Relaxed structures: Mg3Au2Zn2

One point defect at a time was put into Mg3Au2Zn2: Au-on-Zn antisite; Au vacancy; H interstitial. The perfect cell has 28 atoms. Its lattice was held, and the atoms relaxed.

Mg3Au2Zn2 (Cmmm), relaxed in PBEsol:
{"group": "Cmmm", "cell": {"a": 4.054, "b": 19.03, "c": 3.065}, "sites": [["Au", "4j", 0, 0.4237, 0.5], ["Mg", "2a", 0, 0, 0], ["Mg", "4i", 0, 0.1533, 0], ["Zn", "4j", 0, 0.2853, 0.5]]}

Mg3Au2Zn2 (Cmmm), relaxed in r2SCAN+D4:
{"group": "Cmmm", "cell": {"a": 4.054, "b": 19.023, "c": 3.072}, "sites": [["Au", "4j", 0, 0.4234, 0.5], ["Mg", "2a", 0, 0, 0], ["Mg", "4i", 0, 0.1535, 0], ["Zn", "4j", 0, 0.285, 0.5]]}

A neutral Au-on-Zn antisite in Mg3Au2Zn2 (Cmmm), 28-atom cell, relaxed in r2SCAN:
28
Lattice="-4.0651 0 6.1709 4.0651 0 6.1709 -2.0326 9.5467 -3.0854" pbc="T T T"
Mg -0.017 2.895 0.025
Mg -2.123 6.622 -0.001
Zn 0.004 5.448 1.396
Zn -2.033 4.121 1.543
Au -0.002 8.08 1.493
Au -4.064 8.08 1.593
Mg -0.01 0.017 3.089
Mg -0.017 2.95 3.093
Mg -1.942 6.622 3.086
Mg 1.941 6.614 3.084
Mg 2.023 9.536 3.082
Au 2.037 1.438 4.603
Zn 2.114 4.043 4.594
Au 0 5.394 4.628
Zn -4.065 5.497 4.628
Au -4.065 8.097 4.628
Au 0 8.21 4.628
Au -2.037 1.438 4.653
Zn -2.114 4.043 4.662
Mg 0.01 0.017 6.167
Mg 0.017 2.95 6.163
Mg -1.941 6.614 6.172
Mg -2.023 9.536 6.174
Au -2.033 1.458 7.714
Au 2.033 1.498 7.714
Zn -2.033 4.093 7.714
Zn -0.004 5.448 7.86
Mg 0.017 2.895 9.232

A neutral Au-on-Zn antisite in Mg3Au2Zn2 (Cmmm), 28-atom cell, relaxed in PBEsol:
28
Lattice="-4.054 0 6.1306 4.054 0 6.1306 -2.027 9.5151 -3.0653" pbc="T T T"
Mg -0.014 2.887 0.024
Mg -2.101 6.603 -0.002
Zn 0.004 5.435 1.42
Zn -2.027 4.1 1.533
Au -0.002 8.061 1.49
Au -4.052 8.061 1.575
Mg -0.007 0.016 3.068
Mg -0.014 2.938 3.075
Mg -1.953 6.603 3.067
Mg 1.952 6.596 3.066
Mg 2.02 9.506 3.062
Au -2.032 1.427 4.619
Au 2.032 1.427 4.577
Zn -2.105 4.026 4.624
Zn 2.105 4.026 4.572
Au 0 5.386 4.598
Zn -4.054 5.476 4.598
Au -4.054 8.075 4.598
Au 0 8.181 4.598
Mg 0.007 0.016 6.128
Mg 0.014 2.938 6.121
Mg -1.952 6.596 6.13
Mg -2.02 9.506 6.134
Au -2.027 1.447 7.663
Au 2.027 1.484 7.663
Zn -2.027 4.075 7.663
Zn -0.004 5.435 7.776
Mg 0.014 2.887 9.172

A neutral Au-on-Zn antisite in Mg3Au2Zn2 (Cmmm), 28-atom cell, relaxed in r2SCAN+D4:
28
Lattice="-4.0543 0 6.1441 4.0543 0 6.1441 -2.0271 9.5116 -3.0721" pbc="T T T"
Mg -0.016 2.886 0.025
Mg -2.112 6.596 0
Zn 0.004 5.427 1.397
Zn -2.027 4.107 1.536
Au -0.002 8.051 1.491
Au -4.052 8.051 1.581
Mg -0.008 0.016 3.076
Mg -0.016 2.939 3.079
Mg -1.942 6.596 3.072
Mg 1.941 6.589 3.07
Mg 2.02 9.502 3.069
Au -2.031 1.431 4.63
Au 2.031 1.431 4.586
Zn -2.109 4.028 4.641
Zn 2.109 4.028 4.575
Au 0 5.375 4.608
Zn -4.054 5.474 4.608
Au -4.054 8.067 4.608
Au 0 8.18 4.608
Mg 0.008 0.016 6.14
Mg 0.016 2.939 6.137
Mg -1.941 6.589 6.146
Mg -2.02 9.502 6.147
Au -2.027 1.453 7.68
Au 2.027 1.493 7.68
Zn -2.027 4.079 7.68
Zn -0.004 5.427 7.819
Mg 0.016 2.886 9.191

A neutral Au vacancy in Mg3Au2Zn2 (Cmmm), 28-atom cell, relaxed in r2SCAN:
27
Lattice="-4.0651 0 6.1709 4.0651 0 6.1709 -2.0326 9.5467 -3.0854" pbc="T T T"
Mg -1.861 6.613 0.033
Mg -1.942 9.526 0.012
Au -4.067 8.077 1.328
Zn -2.033 4.128 1.543
Au 0.002 8.077 1.758
Zn 0.003 5.456 1.907
Mg 0.061 2.877 3.092
Mg -2.204 6.613 3.052
Mg -2.123 9.526 3.074
Au -2.036 1.448 4.481
Zn -1.986 4.111 4.523
Zn -4.065 5.371 4.628
Zn 0 5.583 4.628
Au -4.065 8.068 4.628
Zn 1.986 4.111 4.734
Au 2.036 1.448 4.776
Mg -3.974 0.004 6.159
Mg -0.061 2.877 6.165
Mg -4.013 2.95 6.178
Mg -2.2 6.6 6.195
Zn -0.003 5.456 7.35
Au -2.033 1.47 7.714
Au 2.033 1.492 7.714
Zn -2.033 4.126 7.714
Mg -0.052 2.95 9.25
Mg -1.865 6.6 9.232
Mg -0.091 0.004 9.268

A neutral Au vacancy in Mg3Au2Zn2 (Cmmm), 28-atom cell, relaxed in PBEsol:
27
Lattice="-4.054 0 6.1306 4.054 0 6.1306 -2.027 9.5151 -3.0653" pbc="T T T"
Mg -1.878 6.596 0.027
Mg -1.974 9.493 0.002
Au -4.056 8.058 1.372
Zn -2.027 4.109 1.533
Au 0.002 8.058 1.694
Zn 0.004 5.442 1.86
Mg -2.176 6.596 3.039
Mg 0.048 2.868 3.069
Mg -2.08 9.493 3.063
Au -2.031 1.438 4.483
Zn -1.981 4.093 4.513
Zn -4.054 5.366 4.598
Zn 0 5.571 4.598
Au -4.054 8.052 4.598
Au 2.031 1.438 4.713
Zn 1.981 4.093 4.683
Mg -3.998 0.001 6.128
Mg -4.013 2.934 6.137
Mg -0.048 2.868 6.127
Mg -2.173 6.587 6.149
Zn -0.004 5.442 7.336
Au -2.027 1.451 7.663
Au 2.027 1.477 7.663
Zn -2.027 4.1 7.663
Mg -0.056 0.001 9.198
Mg -0.041 2.934 9.19
Mg -1.881 6.587 9.177

A neutral H interstitial in Mg3Au2Zn2 (Cmmm), 28-atom cell, relaxed in r2SCAN:
29
Lattice="-4.0651 0 6.1709 4.0651 0 6.1709 -2.0326 9.5467 -3.0854" pbc="T T T"
H -2.033 8.131 -1.543
Mg -0.028 2.938 0.004
Mg -2.026 6.585 0.034
Zn 0 5.429 1.543
Au -4.065 8.076 1.543
Au 0 8.077 1.543
Zn -2.036 4.102 1.608
Mg 0.015 0.024 3.125
Mg 0.028 2.938 3.081
Mg -2.026 6.62 3.088
Mg -2.018 9.544 3.091
Au -2.033 1.456 4.628
Au 2.033 1.486 4.628
Zn -2.033 4.081 4.628
Zn 2.033 4.137 4.628
Zn -4.053 5.43 4.618
Zn -0.012 5.43 4.638
Au -3.998 8.074 4.613
Au -0.067 8.074 4.643
Mg 0.028 2.93 6.171
Mg -2.039 6.62 6.168
Mg -2.047 9.544 6.166
Zn -2.029 4.102 7.648
Au -2.042 1.469 7.688
Au 2.042 1.469 7.739
Zn 0 5.436 7.714
Mg -2.039 6.585 9.222
Mg -0.028 2.93 9.257
Mg -0.015 0.024 12.302

A neutral H interstitial in Mg3Au2Zn2 (Cmmm), 28-atom cell, relaxed in PBEsol:
29
Lattice="-4.054 0 6.1306 4.054 0 6.1306 -2.027 9.5151 -3.0653" pbc="T T T"
H -2.027 8.094 -1.533
Mg -0.027 2.928 0.003
Mg -2.021 6.561 0.037
Zn 0 5.416 1.533
Au -4.054 8.057 1.533
Au 0 8.057 1.533
Zn -2.031 4.084 1.596
Mg 0.013 0.027 3.109
Mg 0.027 2.928 3.062
Mg -2.02 6.602 3.071
Mg -2.014 9.512 3.074
Au -2.027 1.447 4.598
Au 2.027 1.472 4.598
Zn -2.027 4.067 4.598
Zn 2.027 4.114 4.598
Zn -4.044 5.417 4.587
Zn -0.01 5.417 4.609
Au -4.012 8.056 4.584
Au -0.042 8.056 4.612
Mg 0.026 2.916 6.13
Mg -2.034 6.602 6.125
Mg -2.04 9.512 6.122
Au -2.037 1.458 7.64
Zn -2.023 4.084 7.6
Au 2.037 1.458 7.687
Zn 0 5.423 7.663
Mg -0.026 2.916 9.196
Mg -2.033 6.561 9.158
Mg -0.013 0.027 12.217

A neutral H interstitial in Mg3Au2Zn2 (Cmmm), 28-atom cell, relaxed in r2SCAN+D4:
29
Lattice="-4.0543 0 6.1441 4.0543 0 6.1441 -2.0271 9.5116 -3.0721" pbc="T T T"
H -2.027 8.098 -1.536
Mg -0.027 2.928 0.004
Mg -2.022 6.56 0.033
Zn 0 5.41 1.536
Au -4.054 8.047 1.536
Au 0 8.048 1.536
Zn -2.03 4.088 1.6
Mg 0.014 0.023 3.11
Mg 0.027 2.928 3.068
Mg -2.022 6.594 3.074
Mg -2.014 9.51 3.076
Au -2.027 1.45 4.608
Au 2.027 1.48 4.608
Zn -2.027 4.067 4.608
Zn 2.027 4.122 4.608
Zn -4.042 5.41 4.601
Zn -0.012 5.41 4.615
Au -3.98 8.046 4.595
Au -0.075 8.046 4.621
Mg 0.027 2.92 6.144
Mg -2.033 6.594 6.142
Mg -2.041 9.51 6.14
Zn -2.024 4.088 7.616
Au -2.038 1.462 7.657
Au 2.038 1.462 7.703
Zn 0 5.414 7.68
Mg -0.027 2.92 9.217
Mg -2.032 6.56 9.183
Mg -0.014 0.023 12.25
